Trigonal Mo2SbTe3 from first principles

Mo2SbTe3 was built from Bi2SbTe3 (P3m1; itself made from BiTe by substitution) by replacing Bi by Mo.

How was it computed?
Structure relaxed by PBE+D3(BJ) in the program VASP.

Computing times, on virtual CPUs of a shared server
Method | k-points | One run
PBE+D3(BJ) (VASP) | 9×9×2 | 7.1 min on 2 CPUs
r2SCAN+rVV10 (VASP) | 9×9×2 | 35 min on 4 CPUs
One run is the wall time to compute the 12-atom cell from scratch, at fixed geometry with those k-points, plus any analysis of its bands, orbitals and charges, which differs between methods.

An atom moved by 0.9 Å as the cell relaxed, so its bonds may not be those that it was built with. The cell's proportions changed by 50% as it relaxed. A machine-learned potential finds that this structure, once disturbed, distorts and gains at least 188 meV per atom. The density of states is a broadened average over interpolated bands, and can be 20% or more from the value at the Fermi level itself.

Where are the atoms?
The crystal is trigonal, P3m1 (No. 156), with a = 3.357 Å, c = 27.221 Å. Its sites are Sb 1a (0, 0, 0.8685), 1b (1/3, 2/3, 0.5177); Te 1b (1/3, 2/3, 0.0805), 1c (2/3, 1/3, 0.9650), 1a (0, 0, 0.6213), 1a (0, 0, 0.3727), 1c (2/3, 1/3, 0.2258), 1b (1/3, 2/3, 0.7615); Mo 1b (1/3, 2/3, 0.2998), 1c (2/3, 1/3, 0.6904), 1a (0, 0, 0.1484), 1c (2/3, 1/3, 0.4484).

What does the calculation predict?
Method | Formation energy (eV/atom) | Volume per atom (Å³) | Density of states within 0.4 eV of E_F (states/eV per atom)
PBE+D3(BJ) | 0.163 | 22.13 | 0.76

It has no band gap in PBE+D3(BJ), and the states at the Fermi level are mainly Mo d.

What is known of its stability?
In PBE+D3(BJ) it is unstable against its elements.